Relaxed structures: CrAs2

In CrAs2, every Cr atom was replaced by Mo or W. Each began in the structure of CrAs2, and the atoms and the lattice relaxed within its symmetry.

MoAs2 (P-6m2), relaxed in r2SCAN (our DFT code):
{"group": "P-6m2", "cell": {"a": 3.476, "c": 5.456}, "sites": [["As", "2h", "1/3", "2/3", 0.2779], ["Mo", "1a", 0, 0, 0]]}

MoAs2 (P-6m2), relaxed in PBEsol (VASP):
{"group": "P-6m2", "cell": {"a": 3.417, "c": 5.506}, "sites": [["As", "2h", "1/3", "2/3", 0.2795], ["Mo", "1a", 0, 0, 0]]}

MoAs2 (P-6m2), relaxed in BEEF-vdW (VASP):
{"group": "P-6m2", "cell": {"a": 3.489, "c": 5.563}, "sites": [["As", "2h", "1/3", "2/3", 0.2773], ["Mo", "1a", 0, 0, 0]]}

MoAs2 (P-6m2), relaxed in SCAN (VASP):
{"group": "P-6m2", "cell": {"a": 3.451, "c": 5.457}, "sites": [["As", "2h", "1/3", "2/3", 0.278], ["Mo", "1a", 0, 0, 0]]}

MoAs2 (P-6m2), relaxed in HSE06 (our DFT code):
{"group": "P-6m2", "cell": {"a": 3.437, "c": 5.44}, "sites": [["As", "2h", "1/3", "2/3", 0.279], ["Mo", "1a", 0, 0, 0]]}

WAs2 (P-6m2), relaxed in PBEsol (VASP):
{"group": "P-6m2", "cell": {"a": 3.434, "c": 5.52}, "sites": [["As", "2h", "1/3", "2/3", 0.2791], ["W", "1a", 0, 0, 0]]}

WAs2 (P-6m2), relaxed in BEEF-vdW (VASP):
{"group": "P-6m2", "cell": {"a": 3.499, "c": 5.582}, "sites": [["As", "2h", "1/3", "2/3", 0.2765], ["W", "1a", 0, 0, 0]]}

WAs2 (P-6m2), relaxed in LDA (GPAW):
{"group": "P-6m2", "cell": {"a": 3.409, "c": 5.475}, "sites": [["As", "2h", "1/3", "2/3", 0.2792], ["W", "1a", 0, 0, 0]]}

WAs2 (P-6m2), relaxed in SCAN (VASP):
{"group": "P-6m2", "cell": {"a": 3.45, "c": 5.457}, "sites": [["As", "2h", "1/3", "2/3", 0.2769], ["W", "1a", 0, 0, 0]]}

WAs2 (P-6m2), relaxed in HSE06 (our DFT code):
{"group": "P-6m2", "cell": {"a": 3.457, "c": 5.454}, "sites": [["As", "2h", "1/3", "2/3", 0.2786], ["W", "1a", 0, 0, 0]]}

MoAs2 (P-6m2), held on the lattice of CrAs2, relaxed in r2SCAN (our DFT code):
{"group": "P-6m2", "cell": {"a": 3.353, "c": 5.279}, "sites": [["As", "2h", "1/3", "2/3", 0.2834], ["Mo", "1a", 0, 0, 0]]}

MoAs2 (P-6m2), held on the lattice of CrAs2, relaxed in PBEsol (VASP):
{"group": "P-6m2", "cell": {"a": 3.289, "c": 5.334}, "sites": [["As", "2h", "1/3", "2/3", 0.2854], ["Mo", "1a", 0, 0, 0]]}

MoAs2 (P-6m2), held on the lattice of CrAs2, relaxed in BEEF-vdW (VASP):
{"group": "P-6m2", "cell": {"a": 3.366, "c": 5.402}, "sites": [["As", "2h", "1/3", "2/3", 0.2831], ["Mo", "1a", 0, 0, 0]]}

MoAs2 (P-6m2), held on the lattice of CrAs2, relaxed in SCAN (VASP):
{"group": "P-6m2", "cell": {"a": 3.318, "c": 5.282}, "sites": [["As", "2h", "1/3", "2/3", 0.284], ["Mo", "1a", 0, 0, 0]]}

MoAs2 (P-6m2), held on the lattice of CrAs2, relaxed in HSE06 (our DFT code):
{"group": "P-6m2", "cell": {"a": 3.299, "c": 5.251}, "sites": [["As", "2h", "1/3", "2/3", 0.2847], ["Mo", "1a", 0, 0, 0]]}
